Relaxed structures: Y4CuIn

Films of Y4CuIn were cut with (001), (010), (100) or (110) faces. Each has the bulk's composition, and bare surfaces. Indices refer to the conventional cell of the ordered crystal (P21/m). The in-plane lattice was held at the bulk's, and all atoms relaxed.

The (001) surface of Y4CuIn (P21/m), 8.4 Å film, relaxed in r2SCAN:
12
Lattice="5.3 0 0 0 7.1315 0 0 0 20.053" pbc="T T F"
In 2.012 1.783 6.607
Y 2.047 5.349 6.798
Y 4.672 0.118 7.884
Y 4.672 3.448 7.884
Cu 3.218 5.349 9.524
Y 2.143 1.783 9.608
Y 0.644 5.349 10.445
Cu 4.869 1.783 10.529
Y 3.415 3.683 12.169
Y 3.415 7.014 12.169
Y 0.74 1.783 13.255
In 0.775 5.349 13.446

The (001) surface of Y4CuIn (P21/m), 8.4 Å film, relaxed in PBEsol:
12
Lattice="5.2708 0 0 0 6.956 0 0 0 20.053" pbc="T T F"
In 2.022 1.739 6.62
Y 2.052 5.217 6.857
Y 4.669 0.103 7.914
Y 4.669 3.375 7.914
Cu 3.196 5.217 9.547
Y 2.142 1.739 9.59
Cu 4.847 1.739 10.506
Y 0.63 5.217 10.463
Y 3.373 3.581 12.139
Y 3.373 6.853 12.139
Y 0.72 1.739 13.196
In 0.75 5.217 13.433

The (010) surface of Y4CuIn (P21/m), 10.4 Å film, relaxed in r2SCAN:
18
Lattice="8.6915 0.0071 0 -0.8618 5.2294 0 0 0 23.219" pbc="T T F"
Y 6.61 1.596 6.527
Y 2.776 1.147 7.737
In 4.427 4.031 7.841
Cu 0.039 1.895 8.441
Y 7.501 4.417 8.578
Y 5.859 1.578 9.605
Y 1.906 3.609 9.957
Y 0.22 0.978 11.609
In 3.389 1.199 11.609
Cu 7.717 3.457 11.609
Y 4.931 4.135 11.609
Y 1.906 3.609 13.262
Y 5.859 1.578 13.614
Y 7.501 4.417 14.641
Cu 0.039 1.895 14.778
In 4.427 4.031 15.378
Y 2.776 1.147 15.482
Y 6.61 1.596 16.692

The (010) surface of Y4CuIn (P21/m), 10.4 Å film, relaxed in PBEsol:
18
Lattice="8.5609 0.002 0 -0.8519 5.2015 0 0 0 23.219" pbc="T T F"
Y 6.431 1.598 6.648
Y 2.796 1.139 7.933
In 4.342 4.015 7.953
Cu 0.03 1.887 8.543
Y 7.385 4.396 8.602
Y 5.818 1.58 9.688
Y 1.851 3.589 10.012
Y 0.248 0.922 11.609
In 3.344 1.193 11.609
Cu 7.618 3.392 11.609
Y 4.827 4.105 11.609
Y 1.851 3.589 13.207
Y 5.818 1.58 13.531
Y 7.385 4.396 14.617
Cu 0.03 1.887 14.676
Y 2.796 1.139 15.286
In 4.342 4.015 15.266
Y 6.431 1.598 16.571

The (100) surface of Y4CuIn (P21/m), 10.4 Å film, relaxed in r2SCAN:
24
Lattice="7.1315 0 0 0 8.6915 0 0 0 21.8686" pbc="T T F"
Y 5.349 8.124 6.48
Y 1.783 5.681 6.746
In 5.349 5.123 7.031
Y 0.071 2.45 7.382
Y 3.494 2.45 7.382
Cu 1.783 8.57 7.541
Cu 5.349 0.9 8.875
Y 3.654 7.07 9.214
Y 7.043 7.07 9.214
In 1.783 4.293 9.683
Y 5.349 3.843 9.881
Y 1.783 1.187 10.199
Y 5.349 0.545 11.669
Y 1.783 6.581 11.988
In 5.349 6.131 12.186
Y 0.088 3.353 12.655
Y 3.477 3.353 12.655
Cu 1.783 0.832 12.993
Cu 5.349 1.854 14.328
Y 3.637 7.974 14.486
Y 7.06 7.974 14.486
In 1.783 5.301 14.838
Y 5.349 4.743 15.123
Y 1.783 2.3 15.389

The (100) surface of Y4CuIn (P21/m), 10.4 Å film, relaxed in PBEsol:
24
Lattice="6.956 0 0 0 8.5609 0 0 0 21.8686" pbc="T T F"
Y 5.217 8.013 6.521
Y 1.739 5.575 6.789
In 5.217 5.04 7.053
Y 0.066 2.403 7.412
Y 3.412 2.403 7.412
Cu 1.739 8.436 7.548
Cu 5.217 0.875 8.92
Y 3.564 6.949 9.237
Y 6.87 6.949 9.237
In 1.739 4.229 9.694
Y 5.217 3.783 9.888
Y 1.739 1.162 10.187
Y 5.217 0.544 11.682
Y 1.739 6.484 11.98
In 5.217 6.038 12.175
Y 0.086 3.319 12.631
Y 3.392 3.319 12.631
Cu 1.739 0.831 12.948
Cu 5.217 1.831 14.32
Y 3.544 7.864 14.457
Y 6.89 7.864 14.457
In 1.739 5.227 14.815
Y 5.217 4.692 15.08
Y 1.739 2.254 15.347

The (110) surface of Y4CuIn (P21/m), 8.3 Å film, relaxed in r2SCAN:
24
Lattice="8.6915 0.0043 0 -0.8618 8.843 0 0 0 21.1514" pbc="T T F"
In 3.515 3.949 7.033
Y 0.588 5.126 7.056
Y 6.189 2.372 7.311
Y 1.226 1.675 7.444
Cu -0.419 7.769 7.981
Y 2.562 7.87 8.13
Y 5.904 5.796 8.151
Cu 8.179 3.445 8.822
In 4.054 1.847 9.595
Y 6.946 0.047 9.666
Y 3.022 4.853 10.1
Y -0.14 6.265 10.311
Y 1.01 1.908 10.84
Y 6.54 3.324 11.052
Y 2.616 8.131 11.485
In 5.507 6.331 11.557
Cu 1.383 4.732 12.33
Y 7 0.308 13.022
Y 3.657 2.382 13
Cu 1.29 0.404 13.17
Y -0.356 6.499 13.707
Y 3.373 5.806 13.84
Y 0.282 3.047 14.095
In 6.046 4.229 14.118

The (110) surface of Y4CuIn (P21/m), 8.3 Å film, relaxed in PBEsol:
24
Lattice="8.5609 0.0012 0 -0.8519 8.6857 0 0 0 21.1514" pbc="T T F"
In 3.469 3.882 7.078
Y 0.562 5.033 7.069
Y 6.154 2.356 7.375
Y 1.219 1.646 7.498
Cu -0.449 7.645 7.997
Y 5.82 5.703 8.181
Y 2.518 7.72 8.158
Cu 8.115 3.411 8.909
In 3.993 1.813 9.594
Y 6.821 0.051 9.691
Y 2.975 4.765 10.091
Y -0.141 6.188 10.302
Y 0.996 1.84 10.849
Y 6.44 3.264 11.061
Y 2.594 7.977 11.46
In 5.422 6.215 11.558
Cu 1.3 4.618 12.242
Y 6.897 0.308 12.993
Y 3.596 2.325 12.97
Cu 1.303 0.383 13.155
Y -0.365 6.381 13.654
Y 3.261 5.672 13.776
Y 0.293 2.995 14.082
In 5.946 4.146 14.074
